Relaxed structures: CaCu2AsSb

In CaCu2AsSb, a fraction x of the Sb atoms was replaced by P. Every composition used one cell of 15 atoms with 3 of these sites, and the atoms and the lattice relaxed.

CaCu2AsSb (P3m1), relaxed in r2SCAN (VASP):
{"group": "P3m1", "cell": {"a": 4.027, "c": 7.541}, "sites": [["As", "1b", "1/3", "2/3", 0.742], ["Ca", "1a", 0, 0, 0.9756], ["Cu", "1b", "1/3", "2/3", 0.4324], ["Cu", "1c", "2/3", "1/3", 0.6328], ["Sb", "1c", "2/3", "1/3", 0.2824]]}

CaCu2AsSb (P3m1), relaxed in PBEsol (Quantum ESPRESSO):
{"group": "P3m1", "cell": {"a": 3.973, "c": 7.497}, "sites": [["As", "1c", "2/3", "1/3", 0.256], ["Ca", "1a", 0, 0, 0.0241], ["Cu", "1b", "1/3", "2/3", 0.3684], ["Cu", "1c", "2/3", "1/3", 0.5663], ["Sb", "1b", "1/3", "2/3", 0.7199]]}

Ca3Cu6As3Sb2P (P31m), relaxed in PBEsol (Quantum ESPRESSO):
{"group": "P31m", "cell": {"a": 7.189, "c": 6.527}, "sites": [["As", "3c", 0, 0.3345, 0.2724], ["Ca", "3c", 0, 0.6805, 0.9992], ["Cu", "1a", 0, 0, 0.3675], ["Cu", "2b", "1/3", "2/3", 0.2922], ["Cu", "3c", 0, 0.3001, 0.6417], ["P", "1a", 0, 0, 0.7284], ["Sb", "2b", "1/3", "2/3", 0.692]]}

Ca3Cu6As3SbP2 (P31m), relaxed in PBEsol (Quantum ESPRESSO):
{"group": "P31m", "cell": {"a": 6.95, "c": 6.666}, "sites": [["As", "3c", 0, 0.6628, 0.7332], ["Ca", "3c", 0, 0.3414, 0.0139], ["Cu", "1a", 0, 0, 0.7163], ["Cu", "2b", "1/3", "2/3", 0.6219], ["Cu", "3c", 0, 0.63, 0.3709], ["P", "2b", "1/3", "2/3", 0.2756], ["Sb", "1a", 0, 0, 0.3304]]}

CaCu2AsP (P3m1), relaxed in r2SCAN (VASP):
{"group": "P3m1", "cell": {"a": 3.903, "c": 6.91}, "sites": [["As", "1b", "1/3", "2/3", 0.7414], ["Ca", "1a", 0, 0, 0.0282], ["Cu", "1b", "1/3", "2/3", 0.3861], ["Cu", "1c", "2/3", "1/3", 0.6191], ["P", "1c", "2/3", "1/3", 0.2904]]}

CaCu2AsP (P3m1), relaxed in PBEsol (Quantum ESPRESSO):
{"group": "P3m1", "cell": {"a": 3.861, "c": 6.859}, "sites": [["As", "1b", "1/3", "2/3", 0.2562], ["Ca", "1a", 0, 0, 0.9705], ["Cu", "1b", "1/3", "2/3", 0.6139], ["Cu", "1c", "2/3", "1/3", 0.3826], ["P", "1c", "2/3", "1/3", 0.7116]]}
